YTiPt2 (P4/mmm)

This crystal was derived from YHfIr2 (P4/mmm) by replacing Ir by Pt, then replacing Hf by Ti.

How was it computed?
Structure relaxed by r2SCAN in the program VASP. Also run on that structure: RPA@r2SCAN (VASP). Relaxed separately: PBEsol (VASP) and the machine-learned potential PET-OMAD-S.

Computing times, on virtual CPUs of a shared Intel Xeon server
Method | k-points | One run
r2SCAN (VASP) | 11×11×5 | not given
PBEsol (VASP) | 11×11×5 | not given
MS2 (GPAW) | 11×11×5 | 3.6 min on 2 CPUs
SCAN+rVV10 (VASP) | 11×11×5 | not given
RPA@r2SCAN (VASP) | n/a | not given
PET-OMAD-S | n/a | under 1 s on 1 CPU
PBEsol+DMFT (w2dynamics) | 16×16×8 | not given
One run is the wall time to compute the 4-atom cell from scratch, at fixed geometry with those k-points, plus any analysis of its bands, orbitals and charges, which differs between methods. The RPA's time for a cell covers about twenty starts of its program, on the primitive cell and several k-meshes, which count as one run. DMFT's k-points and times are for primitive cells, which can have fewer atoms, and one run covers its bands and all the iterations of its loop.

r2SCAN: This metal's shear constants change too much with the k-mesh or smearing to give. The RPA's numerical error is about 5 meV per atom in a crystal with a clear gap and 15 in one without, or at times three times that, so it doesn't resolve smaller differences. The Fermi velocity is from interpolated bands, which at times puts it 10 to 20% too low. The density of states is a broadened average over interpolated bands, and can be 20% or more from the value at the Fermi level itself.

Where are the atoms?
The crystal is tetragonal (P4/mmm). Its primitive cell in POSCAR format:
YTiPt2
1.0
3.2176 0 0
0 3.2176 0
0 0 7.1016
Y Ti Pt
1 1 2
Direct
0 0 0
0 0 0.5
0.5 0.5 0.2971
0.5 0.5 0.7029

What does the calculation predict?
Property | r2SCAN | PBEsol | RPA@r2SCAN | PET-OMAD-S
Formation energy (eV/atom) | −1.083 | −0.976 | −0.999 | −0.964
Volume per atom (Å³) | 18.38 | 17.88 | n/a | 17.98
Bulk modulus (GPa) | 148 | 149 | n/a | 144
Density of states at E_F (states/eV per atom) | 0.63 | 0.78 | n/a | n/a
Mean Fermi velocity (10⁵ m/s) | 4.4 | 3.8 | n/a | n/a

It has no band gap in r2SCAN, and the states at the Fermi level are mainly Ti d, Pt d and Y d. Dynamical mean-field theory (PBEsol+DMFT in w2dynamics; U = 3.7 eV and J = 0.57 eV on Ti d) describes the paramagnet at 600 K. Such results depend on U and J. The paramagnet is a Fermi liquid. It has a mass enhancement of 1.1 and no large unscreened d moment.

What is known of its stability?
At 0 K, PBEsol finds no imaginary vibration at the zone centre, though PET-OMAD-S finds it unstable, with imaginary vibration in a supercell of 64 atoms (down to 32i cm⁻¹).